Al2NI (P-6m2)

Al2NI was built from Ga2NBr (P-6m2; itself made from GaS by substitution) by replacing Br by I, then replacing Ga by Al.

The geometry is from r2SCAN+rVV10 (our DFT code, 500 eV cutoff) under symmetry constraints. Values from rVV10 (VASP) and LDA (our DFT code) follow a separate relaxation.

Computing times, on virtual CPUs of a shared Intel Xeon (Granite Rapids) server
Method | k-points | One run
r2SCAN+rVV10 (our DFT code) | 14×14×2 | 1.7 min on 1 CPU
r2SCAN+rVV10 (VASP) | 14×14×2 | not given
rVV10 (VASP) | 14×14×2 | not given
LDA (our DFT code) | 14×14×2 | 18 s on 1 CPU
SCAN (VASP) | 14×14×2 | not given
HSE06 (our DFT code) | 8×8×1 | 2.6 min on 1 CPU
One run is the wall time to compute the 8-atom cell from scratch, at fixed geometry with those k-points, plus any analysis of its bands, orbitals and charges, which differs between methods.

A machine-learned potential finds that this structure, once disturbed, distorts and gains at least 275 meV per atom. The density of states is a broadened average over interpolated bands, and can be 20% or more from the value at the Fermi level itself. The formation energy's elemental references include the I2 molecule.

data_Al2NI
_symmetry_space_group_name_H-M 'P-6m2'
_symmetry_Int_Tables_number 187
_cell_length_a 3.203
_cell_length_b 3.203
_cell_length_c 18.621
_cell_angle_alpha 90
_cell_angle_beta 90
_cell_angle_gamma 120
loop_
_atom_site_label
_atom_site_fract_x
_atom_site_fract_y
_atom_site_fract_z
N1 0 0 0.107
Al1 0.6667 0.3333 0.1074
Al2 0 0 0.4246
I1 0.6667 0.3333 0.2917

Method | Formation energy (eV/atom) | Volume per atom (Å³) | Density of states at E_F (states/eV per atom)
r2SCAN+rVV10 | −0.326 | 20.68 | 0.15
rVV10 | −0.374 | 21.62 | 0.18
LDA | −0.465 | 19.93 | 0.16

It has no band gap in r2SCAN+rVV10.